Relaxed structures from a DFT study of interstitial Mo in Sb2Te3 (R-3m)

They can include metastable forms and reference structures, such as a clean host or a free molecule. Learned potentials proposed many of the starting structures, and made any amorphous part.

A periodic cell (MoSb20Te30, charge +4), relaxed in r2SCAN+rVV10:
51
Lattice="10.7161 -3.7122 0 -4.2864 2.4748 -10.3073 0 14.8487 0" pbc="T T T"
Te 2.243 6.263 -10.266
Te -2.233 13.599 -10.277
Te 2.114 13.605 -10.3
Mo 4.411 7.429 -8.769
Sb 1.949 8.812 -8.43
Sb 4.264 12.346 -8.405
Sb 6.458 1.134 -8.333
Sb 2.174 1.182 -8.305
Sb 4.361 4.662 -8.28
Sb 0.073 4.966 -8.312
Sb -2.183 8.656 -8.277
Sb 0.025 12.42 -8.306
Sb -2.08 16.123 -8.319
Sb 6.702 8.813 -8.152
Te 4.298 -0.052 -6.651
Te -2.102 3.716 -6.625
Te 2.17 3.733 -6.593
Te 6.454 3.665 -6.564
Te 0.02 7.435 -6.628
Te 2.137 11.171 -6.633
Te 6.408 11.18 -6.619
Te 0.006 14.874 -6.612
Te -2.061 11.149 -6.474
Te 4.159 7.413 -6.266
Te -0.064 9.953 -3.965
Te 8.6 2.401 -3.833
Te 6.357 6.189 -3.83
Te 6.439 -1.195 -3.666
Te 4.299 2.45 -3.665
Te 4.267 9.905 -3.676
Te 8.538 9.897 -3.731
Te 2.138 13.63 -3.687
Te 0.01 2.47 -3.647
Te 2.129 6.097 -3.65
Sb 8.568 4.973 -2.387
Sb -0.056 12.37 -2.104
Sb 8.598 -2.482 -1.979
Sb 6.466 1.267 -2.037
Sb -0.012 4.911 -1.953
Sb 4.271 4.945 -1.999
Sb 2.101 8.679 -2.024
Sb 6.387 8.666 -2.029
Sb 4.279 12.456 -2.015
Sb 2.154 1.243 -1.924
Te 8.568 7.322 -0.068
Te 4.121 7.523 -0.12
Te 8.573 -0.122 -0.019
Te 4.303 0.002 -0.002
Te 2.146 3.745 -0.004
Te 10.676 3.715 -0.035
Te 0.002 14.794 -0.045

A periodic cell (MoSb20Te30, charge +4, atomic moments summing to 1.8 μB), relaxed in r2SCAN+rVV10:
51
Lattice="10.7161 -3.7122 0 -4.2864 2.4748 -10.3073 0 14.8487 0" pbc="T T T"
Te 2.175 6.208 -10.291
Te 4.287 9.893 -10.279
Te -0.002 9.892 -10.241
Te 2.133 13.619 -10.238
Sb 6.475 8.748 -8.57
Sb 2.079 8.717 -8.36
Sb 4.22 12.391 -8.366
Sb -2.062 16.108 -8.375
Sb 6.411 1.148 -8.316
Sb 2.168 1.261 -8.263
Sb 0.019 4.999 -8.307
Sb -2.195 8.583 -8.27
Sb 0.065 12.469 -8.276
Sb 4.311 4.898 -8.247
Te 4.257 0.01 -6.601
Te -2.13 3.715 -6.638
Te 6.412 3.659 -6.598
Te 2.144 3.752 -6.594
Te -0.027 7.451 -6.609
Te -2.112 11.101 -6.562
Te 6.423 11.1 -6.648
Te 2.116 11.176 -6.608
Te -0.008 14.913 -6.585
Te 4.172 7.379 -6.468
Mo 6.396 8.568 -5.387
Te 6.463 -1.16 -3.699
Te -0.019 2.459 -3.705
Te 4.264 2.487 -3.651
Te 8.592 2.461 -3.71
Te 2.145 6.102 -3.695
Te 6.45 6.252 -3.691
Te 0.076 9.844 -3.695
Te 4.401 9.826 -3.686
Te 8.504 9.839 -3.712
Te 2.154 13.582 -3.713
Sb 4.349 12.516 -2.076
Sb 8.553 -2.398 -1.971
Sb 2.12 1.231 -2.001
Sb 6.445 1.339 -1.979
Sb -0.018 4.926 -2.022
Sb 8.65 4.937 -2.001
Sb 2.111 8.533 -2.007
Sb 0.057 12.336 -1.982
Sb 4.232 4.941 -1.905
Sb 6.419 8.67 -1.868
Te 0.005 7.422 -0.078
Te 4.282 -0.02 -0.021
Te 8.57 0.001 -0.001
Te 2.133 3.705 -0.016
Te 2.154 11.146 -0.036
Te 10.686 11.121 -0.007

A periodic cell (MoSb20Te30, charge +2, atomic moments summing to 1.7 μB), relaxed in r2SCAN+rVV10:
51
Lattice="10.7161 -3.7122 0 -4.2864 2.4748 -10.3073 0 14.8487 0" pbc="T T T"
Te 2.197 6.208 -10.295
Te 2.144 13.614 -10.256
Te 0.018 9.878 -10.25
Te 4.34 9.869 -10.246
Sb 6.433 1.146 -8.366
Sb 0.036 4.95 -8.392
Sb 2.127 8.696 -8.356
Sb 4.245 12.361 -8.371
Sb -2.108 16.084 -8.387
Sb 2.155 1.234 -8.32
Sb 4.324 4.86 -8.342
Sb -2.152 8.557 -8.33
Sb 0.073 12.458 -8.296
Sb 6.477 8.633 -8.226
Te 6.428 3.649 -6.656
Te -2.122 3.701 -6.696
Te 2.158 3.746 -6.667
Te -0.016 7.401 -6.661
Te 4.273 0.02 -6.65
Te 2.129 11.159 -6.619
Te -0.027 14.902 -6.604
Te 4.207 7.361 -6.537
Te -2.023 11.058 -6.536
Te 6.398 11.3 -6.501
Mo 6.455 8.694 -5.455
Te 6.469 -1.133 -3.702
Te -0.015 2.399 -3.737
Te 4.281 2.493 -3.679
Te 8.586 2.481 -3.686
Te 2.148 6.127 -3.679
Te 6.472 6.288 -3.685
Te 0.121 9.825 -3.672
Te 4.436 9.808 -3.669
Te 8.503 9.797 -3.723
Te 2.179 13.546 -3.718
Sb 8.533 -2.39 -2.048
Sb 2.112 1.201 -2.045
Sb 6.415 1.308 -1.966
Sb -0.026 4.941 -1.998
Sb 8.677 4.932 -1.996
Sb 4.232 4.951 -1.956
Sb 0.121 12.279 -1.957
Sb 4.326 12.405 -2.02
Sb 2.148 8.543 -1.948
Sb 6.502 8.622 -1.796
Te 0.03 7.391 -0.099
Te 2.178 11.129 -0.066
Te 4.29 -0.036 -0.041
Te 8.572 -0.012 -0.033
Te 2.146 3.713 -0.048
Te -0.017 14.826 -0.045

A periodic cell (MoSb20Te30, charge +2, atomic moments summing to 3.1 μB), relaxed in r2SCAN+rVV10:
51
Lattice="10.7161 -3.7122 0 -4.2864 2.4748 -10.3073 0 14.8487 0" pbc="T T T"
Te 0.013 9.892 -10.256
Te 4.313 9.889 -10.29
Te 2.165 13.633 -10.232
Sb 6.451 1.14 -8.366
Sb 4.334 4.846 -8.385
Sb 0.055 4.925 -8.37
Sb 6.448 8.627 -8.396
Sb 2.093 8.718 -8.357
Sb 4.208 12.397 -8.368
Sb -2.077 16.08 -8.375
Sb 2.167 1.253 -8.288
Sb -2.145 8.524 -8.321
Sb 0.047 12.453 -8.329
Te 6.426 3.647 -6.661
Te -2.123 3.695 -6.668
Te 4.274 0.018 -6.631
Te 2.158 3.753 -6.639
Te -0.001 7.437 -6.642
Te 4.31 7.419 -6.621
Te -2.134 11.116 -6.628
Te 6.413 11.127 -6.618
Te 2.12 11.163 -6.625
Te -0.002 14.893 -6.605
Mo 6.449 8.66 -5.235
Te 6.448 -1.194 -3.708
Te 0.009 2.432 -3.714
Te 4.285 2.482 -3.681
Te 8.605 2.467 -3.682
Te 2.158 6.134 -3.715
Te 0.081 9.846 -3.674
Te 8.578 9.82 -3.705
Te 4.365 9.854 -3.668
Te 2.173 13.554 -3.695
Te 6.488 6.268 -3.644
Sb 8.544 -2.438 -2.066
Sb 2.103 1.218 -1.988
Sb 6.426 1.31 -1.981
Sb -0.017 4.925 -2.015
Sb 4.237 4.941 -1.98
Sb 2.164 8.571 -1.994
Sb 4.307 12.45 -2.016
Sb 8.684 4.912 -1.937
Sb 0.1 12.283 -1.934
Sb 6.472 8.639 -1.797
Te 0.023 7.397 -0.07
Te 2.185 11.113 -0.052
Te 4.293 -0.012 -0.003
Te 8.58 -0.02 -0.023
Te 2.16 3.703 -0.037
Te 6.457 3.719 -0.004
Te -0.001 14.819 -0.033

A periodic cell (MoSb20Te30), relaxed in r2SCAN+rVV10:
51
Lattice="10.7161 -3.7122 0 -4.2864 2.4748 -10.3073 0 14.8487 0" pbc="T T T"
Te -2.103 6.213 -10.287
Te 6.352 6.243 -10.237
Te 2.251 6.254 -10.231
Mo 4.307 7.44 -8.56
Sb 2.139 1.196 -8.373
Sb 6.463 1.159 -8.398
Sb 1.947 8.796 -8.351
Sb 4.275 12.325 -8.379
Sb -2.139 16.102 -8.435
Sb 4.328 4.713 -8.292
Sb 0.068 4.984 -8.311
Sb -2.193 8.673 -8.25
Sb -0.021 12.382 -8.318
Sb 6.625 8.796 -8.237
Te 4.284 -0.038 -6.715
Te -2.13 3.652 -6.714
Te -0.04 14.862 -6.683
Te 6.475 3.643 -6.564
Te 2.135 3.665 -6.611
Te -0.009 7.422 -6.573
Te 2.113 11.22 -6.596
Te 6.417 11.269 -6.617
Te -2.126 11.134 -6.516
Te 4.256 7.492 -6.075
Te -0.007 9.924 -3.909
Te 8.688 2.391 -3.785
Te 6.436 6.11 -3.804
Te 6.457 -1.163 -3.691
Te 4.32 2.432 -3.668
Te 2.175 6.087 -3.709
Te 8.514 9.823 -3.745
Te 4.284 9.933 -3.656
Te 2.126 13.648 -3.674
Te 0.022 2.524 -3.631
Sb 8.622 4.952 -2.307
Sb -0.035 12.366 -2.105
Sb 8.526 -2.454 -2.024
Sb 6.474 1.217 -2.029
Sb 4.29 4.967 -2.03
Sb 2.156 8.697 -2.03
Sb 6.403 8.657 -2.007
Sb 2.127 1.282 -1.94
Sb -0.013 4.975 -1.944
Sb 4.22 12.424 -1.922
Te 2.18 11.171 -0.155
Te 8.588 -0.168 -0.093
Te 4.119 7.49 -0.148
Te 6.412 11.098 -0.053
Te 10.69 11.075 -0.053
Te 4.335 0.058 -0.024
Te 8.557 7.278 -0.029

A periodic cell (MoSb20Te30, atomic moments summing to 1.6 μB), relaxed in r2SCAN+rVV10:
51
Lattice="10.7161 -3.7122 0 -4.2864 2.4748 -10.3073 0 14.8487 0" pbc="T T T"
Te 2.167 6.219 -10.299
Te 0.024 9.907 -10.258
Te 4.304 9.895 -10.258
Te 2.132 13.62 -10.256
Sb 6.435 1.172 -8.374
Sb 0.047 4.932 -8.397
Sb 4.328 4.86 -8.358
Sb 2.143 1.225 -8.318
Sb -2.121 8.627 -8.334
Sb 2.091 8.719 -8.329
Sb 4.226 12.348 -8.343
Sb -0.002 12.445 -8.335
Sb -2.143 16.087 -8.347
Sb 6.419 8.604 -8.146
Te -2.14 3.72 -6.683
Te 6.439 3.696 -6.663
Te 2.133 3.751 -6.658
Te -0.031 7.442 -6.654
Te 4.256 0.04 -6.643
Te 2.111 11.162 -6.618
Te -0.037 14.893 -6.602
Te 4.245 7.382 -6.542
Te -2.011 11.08 -6.474
Te 6.357 11.298 -6.466
Mo 6.446 8.689 -5.397
Te 8.496 9.812 -3.792
Te 6.414 -1.154 -3.683
Te -0.019 2.409 -3.728
Te 4.266 2.499 -3.678
Te 8.569 2.484 -3.674
Te 2.144 6.161 -3.698
Te 6.488 6.3 -3.703
Te 4.359 9.852 -3.702
Te 2.161 13.549 -3.68
Te 0.095 9.849 -3.646
Sb 8.505 -2.411 -2.071
Sb 2.078 1.241 -1.985
Sb 6.389 1.296 -1.962
Sb 8.68 4.94 -1.951
Sb -0.028 4.963 -1.992
Sb 4.236 4.966 -1.995
Sb 0.096 12.292 -1.964
Sb 2.189 8.588 -1.923
Sb 6.51 8.652 -1.851
Sb 4.269 12.38 -1.942
Te 2.148 3.733 -0.052
Te 0.011 7.409 -0.087
Te 2.139 11.126 -0.054
Te 4.249 -0.014 -0.005
Te 8.561 -0.005 -0.03
Te 10.677 11.127 -0.029

A periodic cell (MoSb20Te30, charge +1, atomic moments summing to 1 μB), relaxed in r2SCAN+rVV10:
51
Lattice="10.7161 -3.7122 0 -4.2864 2.4748 -10.3073 0 14.8487 0" pbc="T T T"
Te 2.206 6.213 -10.294
Te 0.031 9.878 -10.258
Te 2.136 13.605 -10.269
Te 4.34 9.875 -10.231
Sb 6.441 1.162 -8.375
Sb 0.039 4.952 -8.402
Sb -2.125 16.077 -8.369
Sb 2.158 1.211 -8.334
Sb 4.329 4.858 -8.337
Sb -2.123 8.611 -8.332
Sb 2.128 8.695 -8.337
Sb 4.259 12.343 -8.344
Sb 0.048 12.425 -8.306
Sb 6.457 8.619 -8.183
Te 4.269 0.03 -6.652
Te -2.119 3.707 -6.702
Te 2.153 3.742 -6.671
Te 6.449 3.671 -6.659
Te -0.011 7.41 -6.666
Te 2.131 11.155 -6.61
Te -0.028 14.886 -6.614
Te 4.224 7.365 -6.526
Te -1.977 11.041 -6.457
Te 6.391 11.3 -6.48
Mo 6.463 8.671 -5.462
Te 8.487 9.786 -3.782
Te 6.447 -1.13 -3.703
Te -0.019 2.399 -3.739
Te 4.274 2.486 -3.687
Te 8.578 2.484 -3.685
Te 2.157 6.134 -3.694
Te 6.489 6.296 -3.725
Te 0.131 9.82 -3.662
Te 4.413 9.812 -3.676
Te 2.171 13.543 -3.7
Sb 8.511 -2.398 -2.065
Sb 2.1 1.221 -2.007
Sb 6.401 1.307 -1.972
Sb -0.027 4.948 -2.012
Sb 4.242 4.95 -1.99
Sb 8.683 4.948 -1.989
Sb 0.125 12.279 -1.963
Sb 4.313 12.387 -1.984
Sb 2.172 8.546 -1.914
Sb 6.515 8.633 -1.832
Te 2.151 3.713 -0.064
Te 0.026 7.4 -0.1
Te 2.158 11.124 -0.079
Te 4.274 -0.033 -0.042
Te 8.575 -0.014 -0.041
Te 10.685 11.117 -0.048

A periodic cell (MoSb20Te30, charge +1, atomic moments summing to 2.3 μB), relaxed in r2SCAN+rVV10:
51
Lattice="10.7161 -3.7122 0 -4.2864 2.4748 -10.3073 0 14.8487 0" pbc="T T T"
Te 0.025 9.899 -10.26
Te 4.327 9.878 -10.265
Te 2.156 13.617 -10.257
Sb 6.441 1.148 -8.374
Sb 4.335 4.847 -8.375
Sb 0.056 4.921 -8.403
Sb 2.106 8.701 -8.356
Sb 4.235 12.356 -8.368
Sb -2.119 16.078 -8.367
Sb 2.155 1.231 -8.32
Sb -2.127 8.561 -8.336
Sb 0.044 12.453 -8.316
Sb 6.452 8.591 -8.193
Te 4.272 0.022 -6.65
Te -2.127 3.707 -6.693
Te 2.147 3.733 -6.669
Te 6.441 3.663 -6.668
Te -0.022 7.419 -6.657
Te 4.231 7.368 -6.573
Te 2.132 11.149 -6.625
Te -0.016 14.898 -6.601
Te -2.032 11.075 -6.548
Te 6.376 11.3 -6.487
Mo 6.449 8.701 -5.41
Te 6.45 -1.164 -3.697
Te 0 2.402 -3.736
Te 4.289 2.496 -3.675
Te 8.589 2.478 -3.68
Te 2.15 6.147 -3.689
Te 6.489 6.287 -3.681
Te 0.102 9.835 -3.67
Te 4.399 9.834 -3.688
Te 8.532 9.811 -3.743
Te 2.187 13.547 -3.699
Sb 8.538 -2.425 -2.075
Sb 2.106 1.217 -2.023
Sb 6.416 1.281 -1.963
Sb -0.016 4.946 -1.99
Sb 8.688 4.915 -1.966
Sb 4.242 4.959 -1.974
Sb 2.178 8.578 -1.962
Sb 0.115 12.279 -1.961
Sb 4.296 12.39 -1.98
Sb 6.51 8.635 -1.822
Te 0.028 7.382 -0.095
Te 2.178 11.118 -0.051
Te 4.278 -0.02 -0.013
Te 8.577 -0.015 -0.032
Te 2.159 3.72 -0.049
Te 6.459 3.726 0
Te -0.005 14.823 -0.037

A periodic cell (MoSb20Te30, charge +3, atomic moments summing to 1 μB), relaxed in r2SCAN+rVV10:
51
Lattice="10.7161 -3.7122 0 -4.2864 2.4748 -10.3073 0 14.8487 0" pbc="T T T"
Te 2.191 6.207 -10.291
Te 2.134 13.625 -10.256
Te 4.345 9.85 -10.237
Te 0.038 9.885 -10.242
Sb 6.418 1.142 -8.363
Sb 0.033 4.967 -8.382
Sb 4.226 12.367 -8.376
Sb -2.123 16.093 -8.37
Sb 2.141 1.243 -8.305
Sb 4.319 4.85 -8.32
Sb -2.154 8.567 -8.326
Sb 6.503 8.644 -8.262
Sb 2.117 8.691 -8.329
Sb 0.072 12.458 -8.267
Te 6.44 3.636 -6.656
Te -2.126 3.703 -6.69
Te 4.264 0.012 -6.646
Te 2.159 3.734 -6.648
Te -0.016 7.404 -6.646
Te 2.131 11.159 -6.596
Te -0.028 14.91 -6.585
Te 4.185 7.337 -6.477
Te -2.042 11.08 -6.524
Te 6.374 11.304 -6.501
Mo 6.406 8.709 -5.498
Te -0.015 2.404 -3.768
Te 8.5 9.786 -3.77
Te 6.471 -1.129 -3.717
Te 4.301 2.488 -3.677
Te 8.595 2.477 -3.702
Te 2.143 6.109 -3.682
Te 6.479 6.298 -3.676
Te 0.118 9.816 -3.682
Te 4.457 9.804 -3.657
Te 2.176 13.541 -3.732
Sb 8.534 -2.413 -2.073
Sb 2.123 1.205 -2.071
Sb 6.438 1.312 -1.962
Sb -0.019 4.932 -2.013
Sb 8.683 4.933 -2.013
Sb 2.148 8.546 -1.971
Sb 4.324 12.431 -2.031
Sb 4.252 4.954 -1.949
Sb 0.119 12.283 -1.947
Sb 6.516 8.63 -1.791
Te 0.041 7.386 -0.098
Te 2.191 11.136 -0.081
Te 4.286 -0.026 -0.045
Te 8.578 -0.026 -0.031
Te 2.156 3.711 -0.049
Te -0.019 14.809 -0.048

A periodic cell (MoSb20Te30, charge +4), relaxed in r2SCAN+rVV10:
51
Lattice="10.7161 -3.7122 0 -4.2864 2.4748 -10.3073 0 14.8487 0" pbc="T T T"
Te -0.02 2.434 -10.27
Te -4.257 2.566 -10.268
Te -2.045 6.211 -10.286
Te 6.436 6.223 -10.272
Te -0.016 9.907 -10.305
Te 4.384 2.494 -10.206
Te 2.203 6.185 -10.244
Mo 3.931 -0.156 -9.54
Sb 4.203 12.117 -8.448
Sb 1.845 1.296 -8.332
Sb 0.071 4.981 -8.295
Sb 2.117 8.637 -8.282
Sb 6.392 8.64 -8.321
Sb -2.132 8.684 -8.283
Sb -0.119 12.328 -8.331
Sb -2.228 16.113 -8.273
Sb 4.306 4.966 -8.244
Sb 6.686 1.325 -7.966
Te 4.416 0.039 -6.764
Te 2.092 11.208 -6.65
Te 2.193 3.652 -6.6
Te 0.016 7.442 -6.577
Te 4.248 7.46 -6.578
Te -2.234 11.193 -6.569
Te 6.294 11.26 -6.648
Te -0.082 14.833 -6.597
Te -1.951 3.693 -6.453
Te 6.487 3.84 -6.441
Te 6.447 6.068 -3.777
Te 4.235 9.864 -3.754
Te 2.004 13.708 -3.767
Te 6.374 -1.181 -3.691
Te 2.189 6.147 -3.663
Te 0.024 9.921 -3.689
Te 8.471 9.912 -3.738
Te 8.643 2.394 -3.637
Te 0.03 2.507 -3.609
Te 4.325 2.474 -3.632
Sb 8.483 -2.476 -2.167
Sb 4.135 12.397 -2.159
Sb 8.578 4.884 -2.083
Sb 6.328 8.548 -2.123
Sb 2.12 1.306 -1.96
Sb -0.033 12.4 -2.013
Sb 6.401 1.251 -1.883
Sb 4.253 4.941 -1.929
Sb 0.059 4.988 -1.899
Sb 2.105 8.684 -1.947
Te 6.118 10.991 -0.218
Te 8.517 7.403 -0.034
Te 2.071 11.187 -0.037

A periodic cell (MoSb20Te30, charge +4), relaxed in r2SCAN+rVV10:
51
Lattice="10.7161 -3.7122 0 -4.2864 2.4748 -10.3073 0 14.8487 0" pbc="T T T"
Te 2.156 6.199 -10.287
Te -4.265 9.851 -10.288
Te 4.309 9.869 -10.27
Te 6.416 13.583 -10.269
Te -0.044 9.91 -10.165
Te 2.132 13.675 -10.243
Sb 4.105 4.94 -8.498
Sb 6.409 8.785 -8.523
Sb 6.408 0.98 -8.447
Sb 1.916 8.803 -8.382
Sb 0.088 12.493 -8.399
Sb 2.127 1.28 -8.259
Sb -0.054 4.95 -8.264
Sb 4.252 12.339 -8.251
Sb -2.129 16.065 -8.305
Sb -2.33 8.554 -8.06
Te 6.402 11.144 -6.659
Te 4.262 0.004 -6.621
Te -2.186 3.701 -6.625
Te 2.089 3.78 -6.602
Te 4.398 7.282 -6.572
Te -0.023 7.466 -6.559
Te 2.105 11.188 -6.586
Te 0.018 14.891 -6.603
Te 6.354 3.592 -6.405
Te -2.061 11.618 -6.209
Mo 6.739 6.219 -6.12
Te 6.431 -1.216 -3.688
Te 0.018 2.432 -3.728
Te 4.265 2.43 -3.683
Te 8.605 2.443 -3.687
Te 2.156 6.141 -3.719
Te 0.057 9.835 -3.716
Te 2.15 13.582 -3.691
Te 4.326 9.899 -3.631
Te 8.535 9.904 -3.605
Te 6.526 6.142 -3.549
Sb 2.122 8.645 -2.051
Sb -0.01 12.325 -2.07
Sb 8.567 -2.371 -2.048
Sb 6.409 1.24 -1.974
Sb 4.08 4.816 -2.009
Sb -0.048 4.874 -2.013
Sb 4.257 12.476 -1.958
Sb 2.1 1.239 -1.919
Sb 8.699 4.794 -1.879
Sb 6.335 8.777 -1.883
Te 8.564 -0.05 -0.051
Te 4.281 0.041 -0.002
Te 2.108 3.695 -0.04
Te 2.187 11.149 -0.008

A periodic cell (MoSb20Te30, charge +1, atomic moments summing to 1.1 μB), relaxed in r2SCAN+rVV10:
51
Lattice="10.7161 -3.7122 0 -4.2864 2.4748 -10.3073 0 14.8487 0" pbc="T T T"
Te 0.027 2.534 -10.264
Te 2.118 6.231 -10.305
Te -0.042 9.905 -10.263
Te -2.176 13.622 -10.286
Te 2.122 13.653 -10.302
Te -2.13 6.24 -10.231
Sb 6.436 1.245 -8.35
Sb 6.444 8.702 -8.377
Sb 2.189 1.185 -8.277
Sb -0.101 5.052 -8.345
Sb 2.044 8.678 -8.339
Sb -2.164 8.788 -8.342
Sb 4.269 12.326 -8.332
Sb -0.012 12.377 -8.345
Sb -2.113 16.121 -8.341
Sb 4.204 4.995 -8.086
Te 6.429 11.154 -6.665
Te 4.285 -0.027 -6.634
Te -2.183 3.766 -6.631
Te -0.099 7.523 -6.636
Te -2.185 11.231 -6.617
Te 2.093 11.178 -6.637
Te 0.002 14.911 -6.638
Te 2.069 3.744 -6.465
Te 6.501 3.697 -6.501
Te 4.192 7.565 -6.467
Mo 4.269 4.998 -5.179
Te 4.342 2.471 -3.766
Te 6.43 6.207 -3.789
Te 2.04 6.259 -3.837
Te 0.004 2.451 -3.667
Te 0.002 9.907 -3.666
Te 8.529 9.908 -3.663
Te 4.263 10.015 -3.651
Te 6.436 -1.197 -3.65
Te 8.637 2.45 -3.645
Te 2.107 13.672 -3.631
Sb 4.363 4.965 -2.123
Sb 0.011 4.89 -1.953
Sb 2.114 8.686 -1.95
Sb 6.352 8.81 -2.002
Sb -0.07 12.393 -1.969
Sb 4.258 12.495 -1.957
Sb 8.539 -2.401 -1.943
Sb 2.089 1.273 -1.914
Sb 6.512 1.287 -1.926
Sb 8.656 4.905 -1.939
Te 10.674 3.735 -0.059
Te 10.707 -3.654 -0.012
Te 8.582 0.074 -0.028
Te 8.515 7.447 -0.017

A periodic cell (MoSb38Te57, charge +2, atomic moments summing to 1.7 μB), relaxed in r2SCAN+rVV10:
96
Lattice="-4.2864 9.8991 -10.3073 -15.0026 3.7122 0 -4.2864 12.3739 10.3073" pbc="T T T"
Te -4.293 9.891 -10.279
Sb -12.868 12.302 -8.326
Sb -17.186 12.35 -8.322
Sb -8.563 12.357 -8.265
Te -17.134 14.816 -6.661
Te -4.271 7.404 -6.606
Te -15.003 11.128 -6.635
Te -10.697 11.12 -6.618
Te -6.401 11.136 -6.607
Te -12.856 14.807 -6.637
Te -8.582 14.846 -6.637
Te -10.721 6.186 -3.605
Te -6.436 6.204 -3.61
Te -17.123 9.914 -3.61
Te -12.843 9.923 -3.608
Te -8.575 9.888 -3.629
Te -4.289 9.892 -3.609
Te -15.02 13.625 -3.627
Te -10.708 13.622 -3.604
Te -6.419 13.593 -3.609
Te -17.183 17.303 -3.647
Te -8.51 17.286 -3.596
Te -12.837 17.458 -3.63
Sb -17.145 12.393 -1.968
Sb -8.583 12.371 -1.96
Sb -15.081 16.115 -2.044
Sb -12.842 4.966 -1.916
Sb -8.554 5.013 -1.882
Sb -4.252 5.019 -1.912
Sb -6.429 8.647 -1.947
Sb -14.946 8.686 -1.928
Sb -10.703 8.666 -1.945
Sb -12.79 12.378 -1.878
Sb -19.37 16.035 -1.852
Sb -10.572 16.09 -1.877
Sb -6.387 16.055 -1.917
Sb -17.141 19.706 -1.941
Sb -8.465 19.753 -1.916
Sb -12.806 19.809 -1.747
Te -6.413 3.705 0.03
Te -2.14 3.7 -0.004
Te -12.843 7.424 0.034
Te -8.571 7.402 0.019
Te -4.289 7.45 0.047
Te -10.719 11.143 0.012
Te -6.43 11.149 0.017
Te -8.57 14.844 0
Te -17.13 14.874 0.036
Te -19.246 18.538 0.042
Te -21.441 22.274 -0.007
Te -17.119 22.252 0.025
Te -10.699 3.703 0.055
Te -14.979 11.133 0.064
Te -12.842 14.856 0.074
Te -15.005 18.532 0.068
Te -10.681 18.546 0.08
Te -12.845 22.298 0.083
Sb -4.241 9.954 1.911
Sb -10.826 13.605 1.929
Sb -10.698 6.092 1.95
Sb -6.496 6.127 1.98
Sb -14.984 6.158 1.977
Sb -17.168 9.914 2.016
Sb -12.913 9.939 1.967
Sb -14.991 13.625 1.999
Sb -6.327 13.576 2.006
Sb -17.093 17.339 2.042
Sb -12.835 17.331 2.026
Sb -8.561 17.299 2.031
Sb -19.24 21.041 2.008
Sb -14.975 21.032 1.997
Sb -10.71 21.032 2.031
Sb -8.58 9.898 2.231
Te -15.001 8.663 3.649
Te -17.167 12.383 3.653
Te -12.861 12.381 3.678
Te -19.259 16.089 3.693
Te -14.983 16.08 3.711
Te -10.706 16.073 3.675
Te -6.393 16.067 3.666
Te -17.145 19.815 3.701
Te -12.844 19.806 3.707
Te -10.815 8.576 3.82
Te -6.318 8.628 3.795
Te -8.544 12.456 3.789
Mo -8.57 9.872 4.98
Te -14.967 11.111 6.7
Te -10.59 11.056 6.671
Te -6.543 11.071 6.673
Te -17.118 14.84 6.709
Te -12.816 14.829 6.69
Te -8.559 14.923 6.714
Te -19.289 18.576 6.716
Sb -14.915 13.592 8.344
Sb -10.643 13.684 8.358
Sb -6.42 13.716 8.419

A periodic cell (MoSb38Te57), relaxed in r2SCAN+rVV10:
96
Lattice="-4.2864 9.8991 -10.3073 -15.0026 3.7122 0 -4.2864 12.3739 10.3073" pbc="T T T"
Sb -17.196 12.293 -8.36
Sb -12.855 12.271 -8.36
Sb -8.583 12.329 -8.394
Te -4.298 7.371 -6.703
Te -15.01 11.064 -6.709
Te -10.717 11.071 -6.71
Te -6.488 11.085 -6.722
Te -8.595 14.824 -6.691
Te -17.213 14.733 -6.592
Te -12.822 14.761 -6.606
Te -10.724 6.143 -3.727
Te -6.419 6.154 -3.656
Te -12.91 9.89 -3.73
Te -8.595 9.871 -3.73
Te -4.434 9.865 -3.706
Te -14.98 13.544 -3.655
Te -6.516 13.527 -3.656
Te -10.725 13.588 -3.655
Te -17.117 17.262 -3.742
Te -12.781 17.275 -3.663
Te -8.564 17.305 -3.658
Te -17.123 9.833 -3.637
Sb -10.702 8.664 -2.184
Sb -17.175 19.729 -2.075
Sb -12.827 4.912 -1.985
Sb -8.576 4.95 -1.969
Sb -6.401 8.641 -2.013
Sb -14.991 8.658 -1.988
Sb -17.108 12.32 -1.954
Sb -12.88 12.353 -1.977
Sb -8.577 12.353 -1.983
Sb -19.377 15.982 -1.958
Sb -15.02 16.086 -2.022
Sb -6.383 16.077 -2.04
Sb -12.859 19.785 -2.024
Sb -8.564 19.792 -1.973
Sb -4.276 4.932 -1.929
Sb -10.669 16.045 -1.947
Te -10.715 3.538 -0.14
Te -15.118 11.168 -0.13
Te -6.346 11.161 -0.109
Te -17.144 14.823 -0.054
Te -19.269 18.524 -0.064
Te -14.991 18.532 -0.084
Te -21.421 22.227 -0.058
Te -6.461 3.745 0.002
Te -2.126 3.684 0.001
Te -4.314 7.414 -0.005
Te -12.854 14.797 -0.025
Te -8.567 14.781 -0.005
Te -10.715 18.537 -0.047
Te -17.145 22.222 -0.048
Te -12.859 22.248 -0.036
Te -12.779 7.439 0.137
Te -8.731 7.506 0.122
Te -10.732 10.941 0.108
Mo -10.732 8.636 1.883
Sb -15.025 13.622 1.944
Sb -17.169 17.288 1.882
Sb -12.876 17.292 1.895
Sb -8.603 17.273 1.905
Sb -19.302 20.972 1.89
Sb -15.026 20.975 1.892
Sb -10.74 21.01 1.92
Sb -10.751 5.903 2.029
Sb -14.979 6.175 1.966
Sb -6.508 6.181 1.998
Sb -17.214 9.842 1.975
Sb -4.277 9.868 1.974
Sb -10.732 13.55 1.952
Sb -6.443 13.604 1.955
Sb -13.091 9.989 2.061
Sb -8.389 9.99 2.071
Te -17.143 12.357 3.635
Te -19.252 16.08 3.609
Te -15.007 16.069 3.589
Te -10.721 16.07 3.589
Te -6.429 16.066 3.603
Te -17.152 19.751 3.584
Te -12.867 19.753 3.585
Te -15.096 8.565 3.721
Te -6.359 8.635 3.735
Te -12.868 12.445 3.711
Te -8.546 12.446 3.708
Te -10.684 8.648 4.346
Te -15.028 10.976 6.547
Te -6.395 11.136 6.63
Te -10.702 11.222 6.636
Te -17.133 14.865 6.649
Te -19.269 18.54 6.641
Te -12.835 14.919 6.674
Te -8.565 14.856 6.675
Sb -14.979 13.633 8.328
Sb -6.391 13.599 8.318
Sb -10.691 13.645 8.37
Te -19.271 16.07 10.287
